Relaxed structures: BeTe

Shear strain was applied to BeTe between [110] and [001]. The strain is the decrease of the right angle between them, in hundredths of a radian. Only the atoms relaxed in the strained cells.

BeTe (F-43m), relaxed in r2SCAN+SOC (our DFT code):
{"group": "F-43m", "cell": {"a": 5.657}, "sites": [["Be", "4a", 0, 0, 0], ["Te", "4d", 0.25, 0.25, 0.75]]}

BeTe (F-43m), relaxed in r2SCANh (VASP):
{"group": "F-43m", "cell": {"a": 5.649}, "sites": [["Be", "4a", 0, 0, 0], ["Te", "4c", 0.25, 0.25, 0.25]]}

BeTe (F-43m), +2.25% shear strain between [110] and [001], relaxed in HSE06 (our DFT code):
{"group": "Cm", "cell": {"a": 6.822, "b": 3.981, "c": 3.981, "beta": 124.4}, "sites": [["Be", "2a", 0.0001, 0, 0.9982], ["Te", "2a", 0.2499, 0.5, 0.2518]]}

BeTe (F-43m), +2.25% shear strain between [110] and [001], relaxed in PBEsol (Quantum ESPRESSO):
{"group": "Cm", "cell": {"a": 6.794, "b": 3.965, "c": 3.965, "beta": 124.4}, "sites": [["Be", "2a", 0.0001, 0, 0.998], ["Te", "2a", 0.2499, 0.5, 0.252]]}

BeTe (F-43m), +2.25% shear strain between [110] and [001], relaxed in LDA (VASP):
{"group": "Cm", "cell": {"a": 6.75, "b": 3.939, "c": 3.939, "beta": 124.4}, "sites": [["Be", "2a", 0, 0, 0.9979], ["Te", "2a", 0.25, 0.5, 0.2521]]}

BeTe (F-43m), +2.25% shear strain between [110] and [001], relaxed in r2SCAN+SOC (our DFT code):
{"group": "Cm", "cell": {"a": 6.855, "b": 4.0, "c": 4.001, "beta": 124.4}, "sites": [["Be", "2a", 0.0001, 0, 0.9983], ["Te", "2a", 0.2499, 0.5, 0.2517]]}

BeTe (F-43m), +2.25% shear strain between [110] and [001], relaxed in r2SCANh (VASP):
{"group": "Cm", "cell": {"a": 6.845, "b": 3.995, "c": 3.995, "beta": 124.4}, "sites": [["Be", "2a", 0.0001, 0, 0.9983], ["Te", "2a", 0.2499, 0.5, 0.2517]]}

BeTe (F-43m), +4.5% shear strain between [110] and [001], relaxed in HSE06 (our DFT code):
{"group": "Cm", "cell": {"a": 6.749, "b": 3.981, "c": 3.982, "beta": 123.54}, "sites": [["Be", "2a", 0.0002, 0, 0.9965], ["Te", "2a", 0.2498, 0.5, 0.2535]]}

BeTe (F-43m), +4.5% shear strain between [110] and [001], relaxed in PBEsol (Quantum ESPRESSO):
{"group": "Cm", "cell": {"a": 6.722, "b": 3.965, "c": 3.966, "beta": 123.54}, "sites": [["Be", "2a", 0.4998, 0.5, 0.0039], ["Te", "2a", 0.2502, 0, 0.7461]]}

BeTe (F-43m), +4.5% shear strain between [110] and [001], relaxed in LDA (VASP):
{"group": "Cm", "cell": {"a": 6.678, "b": 3.939, "c": 3.94, "beta": 123.54}, "sites": [["Be", "2a", 0.0002, 0, 0.996], ["Te", "2a", 0.2498, 0.5, 0.254]]}

BeTe (F-43m), +4.5% shear strain between [110] and [001], relaxed in r2SCAN+SOC (our DFT code):
{"group": "Cm", "cell": {"a": 6.782, "b": 4.0, "c": 4.001, "beta": 123.54}, "sites": [["Be", "2a", 0.4998, 0.5, 0.0033], ["Te", "2a", 0.2502, 0, 0.7467]]}

BeTe (F-43m), +4.5% shear strain between [110] and [001], relaxed in r2SCANh (VASP):
{"group": "Cm", "cell": {"a": 6.772, "b": 3.995, "c": 3.996, "beta": 123.54}, "sites": [["Be", "2a", 0.4998, 0.5, 0.0033], ["Te", "2a", 0.2502, 0, 0.7467]]}

BeTe (F-43m), +6.75% shear strain between [110] and [001], relaxed in HSE06 (our DFT code):
{"group": "Cm", "cell": {"a": 6.676, "b": 3.981, "c": 3.983, "beta": 122.67}, "sites": [["Be", "2a", 0.0005, 0, 0.995], ["Te", "2a", 0.2495, 0.5, 0.255]]}

BeTe (F-43m), +6.75% shear strain between [110] and [001], relaxed in PBEsol (Quantum ESPRESSO):
{"group": "Cm", "cell": {"a": 6.649, "b": 3.965, "c": 3.967, "beta": 122.67}, "sites": [["Be", "2a", 0.4995, 0.5, 0.0057], ["Te", "2a", 0.2505, 0, 0.7443]]}

BeTe (F-43m), +6.75% shear strain between [110] and [001], relaxed in LDA (VASP):
{"group": "Cm", "cell": {"a": 6.606, "b": 3.939, "c": 3.941, "beta": 122.67}, "sites": [["Be", "2a", 0.0005, 0, 0.9942], ["Te", "2a", 0.2495, 0.5, 0.2558]]}

BeTe (F-43m), +6.75% shear strain between [110] and [001], relaxed in r2SCAN+SOC (our DFT code):
{"group": "Cm", "cell": {"a": 6.709, "b": 4.0, "c": 4.003, "beta": 122.67}, "sites": [["Be", "2a", 0.4995, 0.5, 0.0047], ["Te", "2a", 0.2505, 0, 0.7453]]}

BeTe (F-43m), +6.75% shear strain between [110] and [001], relaxed in r2SCANh (VASP):
{"group": "Cm", "cell": {"a": 6.699, "b": 3.995, "c": 3.997, "beta": 122.67}, "sites": [["Be", "2a", 0.4995, 0.5, 0.0048], ["Te", "2a", 0.2505, 0, 0.7452]]}
